Relaxed structures: Cs2KGaF6

A uniaxial stress strained Cs2KGaF6 along [001]. Positive strain is tensile. The atoms and the rest of the lattice relaxed, so that the only stress is the imposed one.

Cs2KGaF6 (Fm-3m), relaxed in HSE06 (VASP):
{"group": "Fm-3m", "cell": {"a": 9.065}, "sites": [["Cs", "8c", 0.25, 0.25, 0.25], ["F", "24e", 0, 0, 0.2887], ["Ga", "4b", 0, 0, 0.5], ["K", "4a", 0, 0, 0]]}

Cs2KGaF6 (Fm-3m), +1% uniaxial strain along [001], relaxed in HSE06 (VASP):
{"group": "I4/mmm", "cell": {"a": 6.395, "c": 9.157}, "sites": [["Cs", "4d", 0, 0.5, 0.25], ["F", "4e", 0, 0, 0.2901], ["F", "8h", 0.2117, 0.2117, 0.5], ["Ga", "2b", 0, 0, 0.5], ["K", "2a", 0, 0, 0]]}

Cs2KGaF6 (Fm-3m), +1% uniaxial strain along [001], relaxed in PBEsol (VASP):
{"group": "I4/mmm", "cell": {"a": 6.317, "c": 9.042}, "sites": [["Cs", "4d", 0, 0.5, 0.25], ["F", "4e", 0, 0, 0.2872], ["F", "8h", 0.2144, 0.2144, 0.5], ["Ga", "2b", 0, 0, 0.5], ["K", "2a", 0, 0, 0]]}

Cs2KGaF6 (Fm-3m), +1% uniaxial strain along [001], relaxed in r2SCAN (VASP):
{"group": "I4/mmm", "cell": {"a": 6.336, "c": 9.068}, "sites": [["Cs", "4d", 0, 0.5, 0.25], ["F", "4e", 0, 0, 0.2883], ["F", "8h", 0.2133, 0.2133, 0.5], ["Ga", "2b", 0, 0, 0.5], ["K", "2a", 0, 0, 0]]}

Cs2KGaF6 (Fm-3m), +2% uniaxial strain along [001], relaxed in HSE06 (VASP):
{"group": "I4/mmm", "cell": {"a": 6.38, "c": 9.248}, "sites": [["Cs", "4d", 0, 0.5, 0.25], ["F", "4e", 0, 0, 0.2915], ["F", "8h", 0.212, 0.212, 0.5], ["Ga", "2b", 0, 0, 0.5], ["K", "2a", 0, 0, 0]]}

Cs2KGaF6 (Fm-3m), +2% uniaxial strain along [001], relaxed in PBEsol (VASP):
{"group": "I4/mmm", "cell": {"a": 6.304, "c": 9.132}, "sites": [["Cs", "4d", 0, 0.5, 0.25], ["F", "4e", 0, 0, 0.2886], ["F", "8h", 0.2146, 0.2146, 0.5], ["Ga", "2b", 0, 0, 0.5], ["K", "2a", 0, 0, 0]]}

Cs2KGaF6 (Fm-3m), +2% uniaxial strain along [001], relaxed in r2SCAN (VASP):
{"group": "I4/mmm", "cell": {"a": 6.323, "c": 9.158}, "sites": [["Cs", "4d", 0, 0.5, 0.25], ["F", "4e", 0, 0, 0.2896], ["F", "8h", 0.2135, 0.2135, 0.5], ["Ga", "2b", 0, 0, 0.5], ["K", "2a", 0, 0, 0]]}

Cs2KGaF6 (Fm-3m), +3% uniaxial strain along [001], relaxed in HSE06 (VASP):
{"group": "I4/mmm", "cell": {"a": 6.367, "c": 9.339}, "sites": [["Cs", "4d", 0, 0.5, 0.25], ["F", "4e", 0, 0, 0.2931], ["F", "8h", 0.2123, 0.2123, 0.5], ["Ga", "2b", 0, 0, 0.5], ["K", "2a", 0, 0, 0]]}

Cs2KGaF6 (Fm-3m), +3% uniaxial strain along [001], relaxed in PBEsol (VASP):
{"group": "I4/mmm", "cell": {"a": 6.291, "c": 9.222}, "sites": [["Cs", "4d", 0, 0.5, 0.25], ["F", "4e", 0, 0, 0.29], ["F", "8h", 0.2149, 0.2149, 0.5], ["Ga", "2b", 0, 0, 0.5], ["K", "2a", 0, 0, 0]]}

Cs2KGaF6 (Fm-3m), +3% uniaxial strain along [001], relaxed in r2SCAN (VASP):
{"group": "I4/mmm", "cell": {"a": 6.311, "c": 9.248}, "sites": [["Cs", "4d", 0, 0.5, 0.25], ["F", "4e", 0, 0, 0.2911], ["F", "8h", 0.2138, 0.2138, 0.5], ["Ga", "2b", 0, 0, 0.5], ["K", "2a", 0, 0, 0]]}

Cs2KGaF6 (Fm-3m), +3% uniaxial strain along [001], other dimensions held, relaxed in HSE06 (VASP):
{"group": "I4/mmm", "cell": {"a": 6.411, "c": 9.339}, "sites": [["Cs", "4d", 0, 0.5, 0.25], ["F", "4e", 0, 0, 0.2931], ["F", "8h", 0.2113, 0.2113, 0.5], ["Ga", "2b", 0, 0, 0.5], ["K", "2a", 0, 0, 0]]}

Cs2KGaF6 (Fm-3m), +3% uniaxial strain along [001], other dimensions held, relaxed in PBEsol (VASP):
{"group": "I4/mmm", "cell": {"a": 6.331, "c": 9.222}, "sites": [["Cs", "4d", 0, 0.5, 0.25], ["F", "4e", 0, 0, 0.2901], ["F", "8h", 0.214, 0.214, 0.5], ["Ga", "2b", 0, 0, 0.5], ["K", "2a", 0, 0, 0]]}

Cs2KGaF6 (Fm-3m), +3% uniaxial strain along [001], other dimensions held, relaxed in r2SCAN (VASP):
{"group": "I4/mmm", "cell": {"a": 6.349, "c": 9.248}, "sites": [["Cs", "4d", 0, 0.5, 0.25], ["F", "4e", 0, 0, 0.2911], ["F", "8h", 0.213, 0.213, 0.5], ["Ga", "2b", 0, 0, 0.5], ["K", "2a", 0, 0, 0]]}
